Relaxed structures: Pt5Ag3

One point defect at a time was put into Pt5Ag3: Ag vacancy (next to 4 Ag and 8 Pt); Pt-on-Ag antisite (next to 4 Ag and 8 Pt); Pt vacancy (site 3 of 3). The perfect cell has 32 atoms. Its lattice was held, and the atoms relaxed.

Pt5Ag3 (Cmmm), relaxed in PBEsol:
{"group": "Cmmm", "cell": {"a": 7.786, "b": 8.044, "c": 3.959}, "sites": [["Ag", "2b", 0, 0.5, 0], ["Ag", "4h", 0.2421, 0.5, 0.5], ["Pt", "2a", 0, 0, 0], ["Pt", "4e", 0.25, 0.25, 0], ["Pt", "4j", 0, 0.2376, 0.5]]}

A neutral Ag vacancy (next to 4 Ag and 8 Pt) in Pt5Ag3 (Cmmm), 32-atom cell, relaxed in r2SCAN:
{"group": "Fmmm", "cell": {"a": 7.992, "b": 15.601, "c": 16.299}, "sites": [["Ag", "4a", 0, 0, 0], ["Ag", "8c", 0, 0.25, 0.25], ["Ag", "16k", 0.25, 0.1309, 0.25], ["Ag", "16o", 0.2348, 0.1128, 0.5], ["Pt", "8h", 0, 0.2486, 0], ["Pt", "8i", 0, 0, 0.2495], ["Pt", "16j", 0.25, 0.25, 0.115], ["Pt", "16m", 0, 0.1231, 0.3749], ["Pt", "16m", 0, 0.1248, 0.123], ["Pt", "16n", 0.2478, 0, 0.3665]]}

A neutral Ag vacancy (next to 4 Ag and 8 Pt) in Pt5Ag3 (Cmmm), 32-atom cell, relaxed in PBEsol:
{"group": "Fmmm", "cell": {"a": 7.919, "b": 15.571, "c": 16.087}, "sites": [["Ag", "4b", 0, 0, 0.5], ["Ag", "8c", 0, 0.25, 0.25], ["Ag", "16k", 0.25, 0.1301, 0.25], ["Ag", "16o", 0.2372, 0.1145, 0], ["Pt", "8h", 0, 0.2491, 0.5], ["Pt", "8i", 0, 0, 0.2504], ["Pt", "16j", 0.25, 0.25, 0.1162], ["Pt", "16m", 0, 0.123, 0.1248], ["Pt", "16m", 0, 0.1247, 0.3769], ["Pt", "16n", 0.2476, 0, 0.1324]]}

A neutral Pt-on-Ag antisite (next to 4 Ag and 8 Pt) in Pt5Ag3 (Cmmm), 32-atom cell, relaxed in r2SCAN:
{"group": "Fmmm", "cell": {"a": 7.992, "b": 15.601, "c": 16.299}, "sites": [["Ag", "4a", 0, 0, 0], ["Ag", "8c", 0, 0.25, 0.25], ["Ag", "16k", 0.25, 0.1284, 0.25], ["Ag", "16o", 0.2492, 0.1217, 0], ["Pt", "4b", 0, 0, 0.5], ["Pt", "8h", 0, 0.2483, 0], ["Pt", "8i", 0, 0, 0.2474], ["Pt", "16j", 0.25, 0.25, 0.1191], ["Pt", "16m", 0, 0.1247, 0.377], ["Pt", "16m", 0, 0.1249, 0.1253], ["Pt", "16n", 0.2475, 0, 0.3706]]}

A neutral Pt-on-Ag antisite (next to 4 Ag and 8 Pt) in Pt5Ag3 (Cmmm), 32-atom cell, relaxed in PBEsol:
{"group": "Fmmm", "cell": {"a": 7.919, "b": 15.571, "c": 16.087}, "sites": [["Ag", "4b", 0, 0, 0.5], ["Ag", "8c", 0, 0.25, 0.25], ["Ag", "16k", 0.25, 0.128, 0.25], ["Ag", "16o", 0.249, 0.1221, 0.5], ["Pt", "4a", 0, 0, 0], ["Pt", "8h", 0, 0.2486, 0.5], ["Pt", "8i", 0, 0, 0.2522], ["Pt", "16j", 0.25, 0.25, 0.1197], ["Pt", "16m", 0, 0.1247, 0.1233], ["Pt", "16m", 0, 0.1248, 0.3747], ["Pt", "16n", 0.2475, 0, 0.1289]]}

A neutral Pt vacancy (site 3 of 3) in Pt5Ag3 (Cmmm), 32-atom cell, relaxed in r2SCAN:
{"group": "Fmm2", "cell": {"a": 7.992, "b": 15.601, "c": 16.299}, "sites": [["Ag", "8b", 0.25, 0.25, 0.2487], ["Ag", "8c", 0, 0.1196, 0.4968], ["Ag", "8c", 0, 0.1202, 0.0006], ["Ag", "8c", 0, 0.1236, 0.2565], ["Ag", "8c", 0, 0.1286, 0.7482], ["Ag", "8d", 0.249, 0, 0.497], ["Pt", "4a", 0, 0, 0.1356], ["Pt", "4a", 0, 0, 0.6265], ["Pt", "4a", 0, 0, 0.8677], ["Pt", "8b", 0.25, 0.25, 0.0006], ["Pt", "8c", 0, 0.2483, 0.3812], ["Pt", "8c", 0, 0.2495, 0.1186], ["Pt", "8d", 0.2481, 0, 0.7526], ["Pt", "16e", 0.2468, 0.1256, 0.8746], ["Pt", "16e", 0.2489, 0.1237, 0.1252]]}

A neutral Pt vacancy (site 3 of 3) in Pt5Ag3 (Cmmm), 32-atom cell, relaxed in PBEsol:
{"group": "Fmm2", "cell": {"a": 7.919, "b": 15.571, "c": 16.087}, "sites": [["Ag", "8b", 0.25, 0.25, 0.2511], ["Ag", "8c", 0, 0.1201, 0.0029], ["Ag", "8c", 0, 0.1207, 0.4995], ["Ag", "8c", 0, 0.1237, 0.2443], ["Ag", "8c", 0, 0.1282, 0.7514], ["Ag", "8d", 0.2487, 0, 0.0027], ["Pt", "4a", 0, 0, 0.3656], ["Pt", "4a", 0, 0, 0.6315], ["Pt", "4a", 0, 0, 0.8731], ["Pt", "8b", 0.25, 0.25, 0.4995], ["Pt", "8c", 0, 0.2486, 0.1194], ["Pt", "8c", 0, 0.2495, 0.3808], ["Pt", "8d", 0.2487, 0, 0.7475], ["Pt", "16e", 0.2476, 0.1253, 0.6254], ["Pt", "16e", 0.2491, 0.1238, 0.3749]]}
